Crystal record: Au3RuF7 (Imm2)

This crystal was derived from Ag3MnF7 (Cm) by replacing Mn by Ti, then replacing Ti by Ru, then replacing Ag by Au.

How was it computed?
Our DFT code relaxed the cell in PBEsol, with our DFT code's soft PAW datasets, plane waves to 420 eV, Gaussian smearing of 0.1 eV. That geometry also served for the hybrid HSE06 (our DFT code).

Computing times, on virtual CPUs of a shared AMD EPYC server
Method | k-points | One run
PBEsol (our DFT code) | 6×6×6 | 2 min on 1 CPU
r2SCAN (VASP) | 6×6×6 | not given
TASK (VASP) | 6×6×6 | not given
HSE06 (our DFT code) | 6×6×6 | 2.5 min on 12 CPUs
One run is the wall time to compute the 11-atom cell from scratch, at fixed geometry with those k-points, plus any analysis of its bands, orbitals and charges, which differs between methods.

An atom moved by 0.9 Å as the cell relaxed, so its bonds may not be those that it was built with. A machine-learned potential finds that this structure, once disturbed, distorts and gains at least 80 meV per atom. HSE06 tends to make a metal's bands too wide and its moments too large, so a GGA is often nearer to measurement. The density of states is a broadened average over interpolated bands, and can be 20% or more from the value at the Fermi level itself. Bulk Au3RuF7 was computed with parallel spins. At its relaxed geometry under PBEsol, the lower of two antiparallel starts ends about 20 meV per magnetic atom higher, and no other order was tried.

Where are the atoms?
The crystal is orthorhombic (Imm2). Its primitive cell in POSCAR format:
Au3RuF7
1.0
5.0863 -3.515 0.1299
5.0863 3.515 0.1299
-3.989 0 4.8383
F Ru Au
7 1 3
Direct
0.5076 0.5076 0.3392
0.5076 0.5076 0.7326
0.0076 0.0076 0.2302
0.8631 0.4827 0.1987
0.4827 0.8631 0.1987
0.152 0.5325 0.8681
0.5325 0.152 0.8681
0.5076 0.5076 0.0351
0.0076 0.0076 0.8949
0.8146 0.2006 0.5418
0.2006 0.8146 0.5418

What does the calculation predict?
Property | PBEsol | HSE06
Formation energy (eV/atom) | −0.938 | n/a
Spin moment per atom (μB) | 0.22 | 0.19
Volume per atom (Å³) | 16.06 | n/a
Density of states within 0.4 eV of E_F (states/eV per atom) | 0.54 | 0.17

It has no band gap in PBEsol, and the states at the Fermi level are mainly Au d, Ru d and F p. It has none in HSE06 either. The machine-learned potential SevenNet-l3i5 has no result, as it relaxes the crystal to another structure. PBEsol+DMFT in the program w2dynamics has no result, as it moved more charge than its fixed density allows.

What is known of its stability?
At 0 K, PBEsol finds a vibration that is very soft or unstable.